Relaxed structures: Nb3TaO8

Hydrostatic pressure was applied to Nb3TaO8. The atoms and the lattice relaxed at each pressure.

Nb3TaO8 (C222), at 4 GPa, relaxed in r2SCAN (VASP):
{"group": "C222", "cell": {"a": 5.664, "b": 8.717, "c": 5.679}, "sites": [["Nb", "2a", 0, 0, 0], ["Nb", "4k", 0.25, 0.25, 0.2355], ["O", "4g", 0, 0.2537, 0], ["O", "4h", 0, 0.2656, 0.5], ["O", "8l", 0.2474, 0.4946, 0.255], ["Ta", "2c", 0, 0.5, 0.5]]}

Nb3TaO8 (C222), at 4 GPa, relaxed in PBEsol (VASP):
{"group": "C222", "cell": {"a": 5.645, "b": 8.621, "c": 5.651}, "sites": [["Nb", "2a", 0, 0, 0], ["Nb", "4k", 0.25, 0.25, 0.2392], ["O", "4g", 0, 0.253, 0], ["O", "4h", 0, 0.2609, 0.5], ["O", "8l", 0.2486, 0.4968, 0.2535], ["Ta", "2c", 0, 0.5, 0.5]]}

Nb3TaO8 (C222), at 8 GPa, relaxed in r2SCAN (VASP):
{"group": "C222", "cell": {"a": 5.639, "b": 8.615, "c": 5.653}, "sites": [["Nb", "2a", 0, 0, 0], ["Nb", "4k", 0.25, 0.25, 0.2367], ["O", "4g", 0, 0.2549, 0], ["O", "4h", 0, 0.2626, 0.5], ["O", "8l", 0.2479, 0.4968, 0.2547], ["Ta", "2c", 0, 0.5, 0.5]]}

Nb3TaO8 (C222), at 8 GPa, relaxed in PBEsol (VASP):
{"group": "C222", "cell": {"a": 5.622, "b": 8.523, "c": 5.626}, "sites": [["Nb", "2a", 0, 0, 0], ["Nb", "4k", 0.25, 0.25, 0.2403], ["O", "4g", 0, 0.2542, 0], ["O", "4h", 0, 0.2582, 0.5], ["O", "8l", 0.2489, 0.4988, 0.2532], ["Ta", "2c", 0, 0.5, 0.5]]}

Nb3TaO8 (C222), at 16 GPa, relaxed in r2SCAN (VASP):
{"group": "C222", "cell": {"a": 5.596, "b": 8.44, "c": 5.605}, "sites": [["Nb", "2a", 0, 0, 0], ["Nb", "4k", 0.25, 0.25, 0.2386], ["O", "4g", 0, 0.257, 0], ["O", "4h", 0, 0.2577, 0.5], ["O", "8l", 0.2485, 0.4995, 0.7459], ["Ta", "2c", 0, 0.5, 0.5]]}

Nb3TaO8 (C222), at 16 GPa, relaxed in PBEsol (VASP):
{"group": "C222", "cell": {"a": 5.58, "b": 8.352, "c": 5.581}, "sites": [["Nb", "2a", 0, 0, 0], ["Nb", "4k", 0.25, 0.25, 0.2418], ["O", "4g", 0, 0.2565, 0], ["O", "4h", 0, 0.2536, 0.5], ["O", "8l", 0.2494, 0.4977, 0.7473], ["Ta", "2c", 0, 0.5, 0.5]]}
